Relaxed structures: Zn6MoWN8

Biaxial strain was applied to Zn6MoWN8 in the (010) plane. Positive strain is tensile. Indices refer to the conventional cell of the ordered crystal (Pm). The atoms and the rest of the lattice relaxed, so that the only stress is the imposed one.

Zn6MoWN8 (Pm), relaxed in PBEsol (VASP):
{"group": "Pm", "cell": {"a": 5.298, "b": 6.486, "c": 5.612, "beta": 90.03}, "sites": [["Mo", "1b", 0.2711, 0.5, 0.67], ["N", "1a", 0.4186, 0, 0.329], ["N", "1a", 0.8879, 0, 0.6453], ["N", "1b", 0.3876, 0.5, 0.3566], ["N", "1b", 0.9214, 0.5, 0.6707], ["N", "2c", 0.3869, 0.2629, 0.8268], ["N", "2c", 0.8871, 0.2383, 0.1725], ["W", "1a", 0.7707, 0, 0.3299], ["Zn", "1a", 0.2704, 0, 0.6676], ["Zn", "1b", 0.7699, 0.5, 0.3338], ["Zn", "2c", 0.2692, 0.2522, 0.1673], ["Zn", "2c", 0.7689, 0.2495, 0.8318]]}

Zn6MoWN8 (Pm), +0.5% biaxial strain in the (010) plane, relaxed in r2SCAN (VASP):
{"group": "Pm", "cell": {"a": 5.337, "b": 6.484, "c": 5.667, "beta": 90.03}, "sites": [["Mo", "1b", 0.2706, 0.5, 0.6696], ["N", "1a", 0.4205, 0, 0.3289], ["N", "1a", 0.8869, 0, 0.6429], ["N", "1b", 0.3867, 0.5, 0.3586], ["N", "1b", 0.9227, 0.5, 0.6708], ["N", "2c", 0.3867, 0.2634, 0.8266], ["N", "2c", 0.8869, 0.2374, 0.1729], ["W", "1a", 0.7703, 0, 0.3303], ["Zn", "1a", 0.2698, 0, 0.6655], ["Zn", "1b", 0.7696, 0.5, 0.3354], ["Zn", "2c", 0.2694, 0.252, 0.166], ["Zn", "2c", 0.7691, 0.2495, 0.8334]]}

Zn6MoWN8 (Pm), +0.5% biaxial strain in the (010) plane, relaxed in PBEsol (VASP):
{"group": "Pm", "cell": {"a": 5.325, "b": 6.456, "c": 5.64, "beta": 90.03}, "sites": [["Mo", "1b", 0.2708, 0.5, 0.67], ["N", "1a", 0.4197, 0, 0.3292], ["N", "1a", 0.8881, 0, 0.6438], ["N", "1b", 0.3877, 0.5, 0.3581], ["N", "1b", 0.9225, 0.5, 0.6705], ["N", "2c", 0.3872, 0.2627, 0.8275], ["N", "2c", 0.8874, 0.2385, 0.1719], ["W", "1a", 0.7704, 0, 0.3299], ["Zn", "1a", 0.2697, 0, 0.666], ["Zn", "1b", 0.7691, 0.5, 0.3354], ["Zn", "2c", 0.2687, 0.2523, 0.1668], ["Zn", "2c", 0.7684, 0.2494, 0.8324]]}

Zn6MoWN8 (Pm), +1% biaxial strain in the (010) plane, relaxed in r2SCAN (VASP):
{"group": "Pm", "cell": {"a": 5.364, "b": 6.457, "c": 5.695, "beta": 90.03}, "sites": [["Mo", "1b", 0.2704, 0.5, 0.6697], ["N", "1a", 0.4216, 0, 0.3293], ["N", "1a", 0.8871, 0, 0.6414], ["N", "1b", 0.3868, 0.5, 0.36], ["N", "1b", 0.9238, 0.5, 0.6704], ["N", "2c", 0.387, 0.2633, 0.8273], ["N", "2c", 0.8871, 0.2375, 0.1723], ["W", "1a", 0.7701, 0, 0.3303], ["Zn", "1a", 0.2692, 0, 0.6646], ["Zn", "1b", 0.769, 0.5, 0.3363], ["Zn", "2c", 0.269, 0.2518, 0.1657], ["Zn", "2c", 0.7688, 0.2495, 0.8337]]}

Zn6MoWN8 (Pm), +1% biaxial strain in the (010) plane, relaxed in PBEsol (VASP):
{"group": "Pm", "cell": {"a": 5.351, "b": 6.426, "c": 5.668, "beta": 90.03}, "sites": [["Mo", "1b", 0.2706, 0.5, 0.6701], ["N", "1a", 0.4209, 0, 0.3294], ["N", "1a", 0.8882, 0, 0.6423], ["N", "1b", 0.3878, 0.5, 0.3596], ["N", "1b", 0.9236, 0.5, 0.6703], ["N", "2c", 0.3875, 0.2626, 0.8282], ["N", "2c", 0.8876, 0.2386, 0.1713], ["W", "1a", 0.7702, 0, 0.3299], ["Zn", "1a", 0.2689, 0, 0.6645], ["Zn", "1b", 0.7684, 0.5, 0.3368], ["Zn", "2c", 0.2682, 0.2524, 0.1663], ["Zn", "2c", 0.768, 0.2493, 0.8329]]}

Zn6MoWN8 (Pm), +1.5% biaxial strain in the (010) plane, relaxed in r2SCAN (VASP):
{"group": "Pm", "cell": {"a": 5.39, "b": 6.43, "c": 5.724, "beta": 90.03}, "sites": [["Mo", "1b", 0.2701, 0.5, 0.6697], ["N", "1a", 0.4227, 0, 0.3296], ["N", "1a", 0.8872, 0, 0.6399], ["N", "1b", 0.3868, 0.5, 0.3615], ["N", "1b", 0.9249, 0.5, 0.6701], ["N", "2c", 0.3872, 0.2632, 0.8279], ["N", "2c", 0.8872, 0.2376, 0.1717], ["W", "1a", 0.7698, 0, 0.3303], ["Zn", "1a", 0.2687, 0, 0.6635], ["Zn", "1b", 0.7685, 0.5, 0.3373], ["Zn", "2c", 0.2686, 0.2517, 0.1654], ["Zn", "2c", 0.7685, 0.2495, 0.8341]]}

Zn6MoWN8 (Pm), +1.5% biaxial strain in the (010) plane, relaxed in PBEsol (VASP):
{"group": "Pm", "cell": {"a": 5.378, "b": 6.397, "c": 5.696, "beta": 90.03}, "sites": [["Mo", "1b", 0.2704, 0.5, 0.6701], ["N", "1a", 0.422, 0, 0.3296], ["N", "1a", 0.8884, 0, 0.6408], ["N", "1b", 0.3879, 0.5, 0.3611], ["N", "1b", 0.9247, 0.5, 0.6701], ["N", "2c", 0.3878, 0.2624, 0.8288], ["N", "2c", 0.8879, 0.2388, 0.1707], ["W", "1a", 0.77, 0, 0.3299], ["Zn", "1a", 0.2683, 0, 0.663], ["Zn", "1b", 0.7677, 0.5, 0.3383], ["Zn", "2c", 0.2678, 0.2525, 0.1658], ["Zn", "2c", 0.7676, 0.2492, 0.8333]]}

Zn6MoWN8 (Pm), +1.5% biaxial strain in the (010) plane, other dimensions held, relaxed in r2SCAN (VASP):
{"group": "Pm", "cell": {"a": 5.39, "b": 6.515, "c": 5.724, "beta": 90.03}, "sites": [["Mo", "1b", 0.2704, 0.5, 0.6701], ["N", "1a", 0.4227, 0, 0.3288], ["N", "1a", 0.8865, 0, 0.6403], ["N", "1b", 0.3864, 0.5, 0.3611], ["N", "1b", 0.9248, 0.5, 0.6709], ["N", "2c", 0.3863, 0.2643, 0.8267], ["N", "2c", 0.8864, 0.2365, 0.1729], ["W", "1a", 0.7701, 0, 0.3299], ["Zn", "1a", 0.2696, 0, 0.6649], ["Zn", "1b", 0.7695, 0.5, 0.3359], ["Zn", "2c", 0.2691, 0.2522, 0.1664], ["Zn", "2c", 0.769, 0.2492, 0.833]]}

Zn6MoWN8 (Pm), +1.5% biaxial strain in the (010) plane, other dimensions held, relaxed in PBEsol (VASP):
{"group": "Pm", "cell": {"a": 5.378, "b": 6.486, "c": 5.696, "beta": 90.03}, "sites": [["Mo", "1b", 0.2706, 0.5, 0.6702], ["N", "1a", 0.4219, 0, 0.3289], ["N", "1a", 0.8875, 0, 0.6415], ["N", "1b", 0.3871, 0.5, 0.3603], ["N", "1b", 0.9245, 0.5, 0.6708], ["N", "2c", 0.3868, 0.2636, 0.8272], ["N", "2c", 0.8869, 0.2376, 0.1722], ["W", "1a", 0.7702, 0, 0.3298], ["Zn", "1a", 0.2694, 0, 0.6646], ["Zn", "1b", 0.7689, 0.5, 0.3366], ["Zn", "2c", 0.2686, 0.2523, 0.1667], ["Zn", "2c", 0.7684, 0.2493, 0.8325]]}
